Relaxed structures: SiGe3

Films of SiGe3 with (11-20) faces were cut to different thicknesses. Hydrogen caps every broken bond. Indices refer to the conventional cell of the ordered crystal (R3m). On the cubic axes of the simpler crystal in which Ge and Si aren't told apart, (11-20) is of the type {110}. The in-plane lattice was held at the bulk's, and all atoms relaxed.

The (11-20) surface of SiGe3 (R3m), 4.0 Å film, hydrogen-capped, relaxed in PBE (GPAW):
16
Lattice="6.9631 -0.0005 0 -2.3214 6.566 0 0 0 17.5691" pbc="T T F"
H -0.461 2.743 6.531
H -1.858 6.273 6.521
H 2.749 2.945 6.551
H 1.854 6.12 6.584
Si 3.458 0.024 7.821
Ge 3.475 2.436 7.842
Ge 5.785 3.288 7.812
Ge -1.118 5.746 7.796
Si 2.297 3.307 9.748
Ge 2.314 5.719 9.727
Ge 6.945 0.005 9.757
Ge 0.042 2.463 9.773
H 3.015 2.837 10.985
H -0.698 2.99 11.048
H -1.622 6.026 11.038
H 1.588 6.228 11.018
